Relaxed structures: ZrTa2Si6

In ZrTa2Si6, a fraction x of the Ta atoms was replaced by V. Every composition used one cell of 9 atoms with 2 of these sites, and the atoms and the lattice relaxed.

ZrTa2Si6 (C222), relaxed in PBEsol (CP2K):
{"group": "C222", "cell": {"a": 4.847, "b": 8.339, "c": 6.676}, "sites": [["Si", "4g", 0, 0.1576, 0], ["Si", "8l", 0.2411, 0.0817, 0.3373], ["Ta", "4k", 0.25, 0.25, 0.6666], ["Zr", "2b", 0, 0.5, 0]]}

ZrTaVSi6 (P2), relaxed in PBE (GPAW):
{"group": "P2", "cell": {"a": 4.777, "b": 6.624, "c": 4.819, "beta": 119.39}, "sites": [["Si", "2e", 0.1579, 0.6632, 0.321], ["Si", "2e", 0.1625, 0.9931, 0.8471], ["Si", "2e", 0.3247, 0.3437, 0.1546], ["Ta", "1b", 0, 0.331, 0.5], ["V", "1c", 0.5, 0.6666, 0], ["Zr", "1d", 0.5, 0.0025, 0.5]]}

ZrV2Si6 (C222), relaxed in PBE (GPAW):
{"group": "C222", "cell": {"a": 4.782, "b": 8.163, "c": 6.537}, "sites": [["Si", "4g", 0, 0.1587, 0], ["Si", "8l", 0.2392, 0.0859, 0.3431], ["V", "4k", 0.25, 0.25, 0.6684], ["Zr", "2b", 0, 0.5, 0]]}

ZrV2Si6 (C222), relaxed in PBEsol (CP2K):
{"group": "C222", "cell": {"a": 4.74, "b": 8.103, "c": 6.502}, "sites": [["Si", "4g", 0, 0.1595, 0], ["Si", "8l", 0.2399, 0.0864, 0.3434], ["V", "4k", 0.25, 0.25, 0.6682], ["Zr", "2b", 0, 0.5, 0]]}
